Relaxed structures: SbAsTe3

Sheets with different numbers of (001) layers were taken from layered SbAsTe3, stacked as in the bulk. Indices refer to the conventional cell of the ordered crystal (Pnma). Each sheet stands free in vacuum, and its atoms and in-plane lattice relaxed.

SbAsTe3 (Pnma), relaxed in rVV10 (our DFT code):
{"group": "Pnma", "cell": {"a": 10.612, "b": 4.235, "c": 14.697}, "sites": [["As", "4c", 0.1489, 0.25, 0.4491], ["Sb", "4c", 0.0338, 0.25, 0.8677], ["Te", "4c", 0.0014, 0.75, 0.3768], ["Te", "4c", 0.1712, 0.25, 0.0387], ["Te", "4c", 0.2006, 0.75, 0.7859]]}

SbAsTe3 (Pnma), relaxed in r2SCAN+D3(BJ)-ATM (our DFT code):
{"group": "Pnma", "cell": {"a": 10.284, "b": 4.134, "c": 14.936}, "sites": [["As", "4c", 0.1458, 0.25, 0.4518], ["Sb", "4c", 0.0379, 0.25, 0.8686], ["Te", "4c", 0.0047, 0.25, 0.6186], ["Te", "4c", 0.1726, 0.25, 0.0336], ["Te", "4c", 0.2045, 0.75, 0.7903]]}

A sheet of SbAsTe3 (Pnma), 1 layer, relaxed in HSE06+D3 (VASP):
10
Lattice="10.0551 0 0 0 4.0858 0 0 0 19.2931" pbc="T T F"
Te 2.031 3.064 6.352
Sb 0.433 1.021 7.559
Te 5.246 1.021 7.921
As 3.608 3.064 8.941
Te 8.279 3.064 9.279
Te 1.776 1.021 10.014
As 6.447 1.021 10.352
Te 4.809 3.064 11.372
Sb 9.622 3.064 11.734
Te 8.024 1.021 12.941

A sheet of SbAsTe3 (Pnma), 1 layer, relaxed in rVV10 (our DFT code):
10
Lattice="10.3525 0 0 0 4.2002 0 0 0 19.2931" pbc="T T F"
Te 2.041 3.15 6.368
Sb 0.413 1.05 7.636
Te 5.345 1.05 7.848
As 3.708 3.15 8.93
Te 8.499 3.15 9.167
Te 1.853 1.05 10.126
As 6.645 1.05 10.363
Te 5.007 3.15 11.446
Sb 9.94 3.15 11.657
Te 8.311 1.05 12.925

A sheet of SbAsTe3 (Pnma), 1 layer, relaxed in r2SCAN+D3(BJ) (our DFT code):
10
Lattice="10.1698 0 0 0 4.1156 0 0 0 19.2931" pbc="T T F"
Te 2.03 3.087 6.4
Sb 0.428 1.029 7.632
Te 5.258 1.029 7.895
As 3.642 3.087 8.954
Te 8.36 3.087 9.21
Te 1.81 1.029 10.083
As 6.528 1.029 10.339
Te 4.912 3.087 11.398
Sb 9.742 3.087 11.661
Te 8.139 1.029 12.893

A sheet of SbAsTe3 (Pnma), 1 layer, relaxed in r2SCAN+D3(BJ)-ATM (our DFT code):
10
Lattice="10.1971 0 0 0 4.1164 0 0 0 19.2931" pbc="T T F"
Te 2.038 3.087 6.406
Sb 0.438 1.029 7.639
Te 5.265 1.029 7.896
As 3.652 3.087 8.96
Te 8.378 3.087 9.203
Te 1.819 1.029 10.09
As 6.545 1.029 10.334
Te 4.932 3.087 11.397
Sb 9.759 3.087 11.654
Te 8.159 1.029 12.888

A sheet of SbAsTe3 (Pnma), 2 layers, relaxed in HSE06+D3 (VASP):
20
Lattice="10.1263 0 0 0 4.0922 0 0 0 26.6473" pbc="T T F"
Te 2.041 3.069 6.341
Sb 0.436 1.023 7.567
Te 5.22 1.023 7.772
As 3.632 3.069 8.814
Te 8.381 3.069 9.144
Te 1.816 1.023 10.009
As 6.515 1.023 10.215
Te 4.937 3.069 11.253
Sb 9.668 3.069 11.626
Te 7.984 1.023 12.753
Te 2.921 1.023 13.894
Sb 4.605 3.069 15.021
Te 10.001 3.069 15.395
As 1.452 1.023 16.432
Te 6.88 1.023 16.638
Te 3.318 3.069 17.503
As 8.695 3.069 17.833
Te 0.157 1.023 18.875
Sb 5.499 1.023 19.08
Te 7.104 3.069 20.307

A sheet of SbAsTe3 (Pnma), 2 layers, relaxed in rVV10 (our DFT code):
20
Lattice="10.4386 0 0 0 4.2153 0 0 0 26.6473" pbc="T T F"
Te 2.053 3.161 6.368
Sb 0.4 1.054 7.642
Te 5.326 1.054 7.727
As 3.73 3.161 8.805
Te 8.636 3.161 9.084
Te 1.863 1.054 10.131
As 6.735 1.054 10.262
Te 5.145 3.161 11.345
Sb 10.025 3.161 11.612
Te 8.28 1.054 12.794
Te 3.061 1.054 13.853
Sb 4.805 3.161 15.036
Te 10.364 3.161 15.302
As 1.516 1.054 16.385
Te 7.083 1.054 16.516
Te 3.416 3.161 17.563
As 8.95 3.161 17.842
Te 0.107 1.054 18.92
Sb 5.619 1.054 19.006
Te 7.273 3.161 20.279

A sheet of SbAsTe3 (Pnma), 2 layers, relaxed in r2SCAN+D3(BJ) (our DFT code):
20
Lattice="10.1908 0 0 0 4.1199 0 0 0 26.6473" pbc="T T F"
Te 2.024 3.09 6.36
Sb 0.411 1.03 7.603
Te 5.23 1.03 7.751
As 3.651 3.09 8.815
Te 8.432 3.09 9.114
Te 1.819 1.03 10.049
As 6.571 1.03 10.224
Te 4.992 3.09 11.277
Sb 9.765 3.09 11.592
Te 8.061 1.03 12.741
Te 2.965 1.03 13.906
Sb 4.67 3.09 15.055
Te 10.087 3.09 15.371
As 1.475 1.03 16.423
Te 6.914 1.03 16.598
Te 3.336 3.09 17.533
As 8.747 3.09 17.832
Te 0.134 1.03 18.896
Sb 5.506 1.03 19.044
Te 7.119 3.09 20.288

A sheet of SbAsTe3 (Pnma), 2 layers, relaxed in r2SCAN+D3(BJ)-ATM (our DFT code):
20
Lattice="10.2219 0 0 0 4.123 0 0 0 26.6473" pbc="T T F"
Te 2.032 3.092 6.349
Sb 0.421 1.031 7.594
Te 5.24 1.031 7.741
As 3.661 3.092 8.807
Te 8.454 3.092 9.094
Te 1.83 1.031 10.038
As 6.588 1.031 10.204
Te 5.011 3.092 11.262
Sb 9.784 3.092 11.573
Te 8.088 1.031 12.727
Te 2.977 1.031 13.92
Sb 4.673 3.092 15.074
Te 10.122 3.092 15.385
As 1.477 1.031 16.443
Te 6.941 1.031 16.609
Te 3.344 3.092 17.553
As 8.772 3.092 17.841
Te 0.129 1.031 18.907
Sb 5.532 1.031 19.054
Te 7.143 3.092 20.299

A sheet of SbAsTe3 (Pnma), 3 layers, relaxed in HSE06+D3 (VASP):
30
Lattice="10.158 0 0 0 4.0952 0 0 0 34.0015" pbc="T T F"
Te 2.014 3.071 6.323
Sb 0.418 1.024 7.554
Te 5.196 1.024 7.748
As 3.619 3.071 8.801
Te 8.37 3.071 9.109
Te 1.796 1.024 9.997
As 6.517 1.024 10.18
Te 4.939 3.071 11.226
Sb 9.673 3.071 11.59
Te 7.984 1.024 12.716
Te 2.974 1.024 13.862
Sb 4.678 3.071 15.012
Te 10.073 3.071 15.239
As 1.466 1.024 16.262
Te 6.833 1.024 16.535
Te 3.325 3.071 17.467
As 8.692 3.071 17.74
Te 0.085 1.024 18.762
Sb 5.48 1.024 18.989
Te 7.184 3.071 20.14
Te 2.174 3.071 21.286
Sb 0.485 1.024 22.411
Te 5.219 1.024 22.775
As 3.641 3.071 23.822
Te 8.363 3.071 24.004
Te 1.788 1.024 24.892
As 6.539 1.024 25.201
Te 4.962 3.071 26.253
Sb 9.74 3.071 26.448
Te 8.144 1.024 27.679

A sheet of SbAsTe3 (Pnma), 3 layers, relaxed in rVV10 (our DFT code):
30
Lattice="10.5028 0 0 0 4.2217 0 0 0 34.0015" pbc="T T F"
Te 2.034 3.166 6.385
Sb 0.394 1.055 7.663
Te 5.308 1.055 7.734
As 3.731 3.166 8.832
Te 8.655 3.166 9.063
Te 1.851 1.055 10.159
As 6.773 1.055 10.237
Te 5.181 3.166 11.335
Sb 10.064 3.166 11.598
Te 8.314 1.055 12.778
Te 3.13 1.055 13.833
Sb 4.91 3.166 15.033
Te 10.471 3.166 15.167
As 1.545 1.055 16.207
Te 7.045 1.055 16.463
Te 3.457 3.166 17.538
As 8.957 3.166 17.795
Te 0.031 1.055 18.834
Sb 5.593 1.055 18.969
Te 7.373 3.166 20.168
Te 2.189 3.166 21.224
Sb 0.439 1.055 22.404
Te 5.322 1.055 22.667
As 3.73 3.166 23.765
Te 8.652 3.166 23.843
Te 1.848 1.055 24.938
As 6.772 1.055 25.169
Te 5.195 3.166 26.267
Sb 10.109 3.166 26.338
Te 8.469 1.055 27.616

A sheet of SbAsTe3 (Pnma), 3 layers, relaxed in r2SCAN+D3(BJ) (our DFT code):
30
Lattice="10.228 0 0 0 4.1236 0 0 0 34.0015" pbc="T T F"
Te 2.003 3.093 6.355
Sb 0.401 1.031 7.605
Te 5.21 1.031 7.739
As 3.646 3.093 8.815
Te 8.432 3.093 9.084
Te 1.806 1.031 10.054
As 6.586 1.031 10.195
Te 5.007 3.093 11.258
Sb 9.78 3.093 11.565
Te 8.069 1.031 12.711
Te 3.016 1.031 13.867
Sb 4.744 3.093 15.033
Te 10.167 3.093 15.22
As 1.49 1.031 16.255
Te 6.872 1.031 16.508
Te 3.356 3.093 17.493
As 8.738 3.093 17.746
Te 0.061 1.031 18.782
Sb 5.484 1.031 18.968
Te 7.212 3.093 20.134
Te 2.159 3.093 21.291
Sb 0.448 1.031 22.437
Te 5.221 1.031 22.744
As 3.642 3.093 23.807
Te 8.422 3.093 23.948
Te 1.796 1.031 24.917
As 6.582 1.031 25.187
Te 5.018 3.093 26.263
Sb 9.827 3.093 26.396
Te 8.225 1.031 27.646

A sheet of SbAsTe3 (Pnma), 3 layers, relaxed in r2SCAN+D3(BJ)-ATM (our DFT code):
30
Lattice="10.2552 0 0 0 4.1257 0 0 0 34.0015" pbc="T T F"
Te 1.999 3.094 6.321
Sb 0.397 1.031 7.572
Te 5.209 1.031 7.707
As 3.641 3.094 8.783
Te 8.443 3.094 9.05
Te 1.803 1.031 10.018
As 6.586 1.031 10.156
Te 5.009 3.094 11.222
Sb 9.784 3.094 11.532
Te 8.079 1.031 12.68
Te 3.024 1.031 13.865
Sb 4.746 3.094 15.033
Te 10.193 3.094 15.221
As 1.491 1.031 16.261
Te 6.894 1.031 16.508
Te 3.361 3.094 17.493
As 8.764 3.094 17.741
Te 0.063 1.031 18.78
Sb 5.509 1.031 18.969
Te 7.231 3.094 20.137
Te 2.176 3.094 21.321
Sb 0.471 1.031 22.47
Te 5.246 1.031 22.78
As 3.669 3.094 23.845
Te 8.452 3.094 23.984
Te 1.813 1.031 24.952
As 6.614 1.031 25.219
Te 5.046 3.094 26.295
Sb 9.859 3.094 26.43
Te 8.256 1.031 27.68
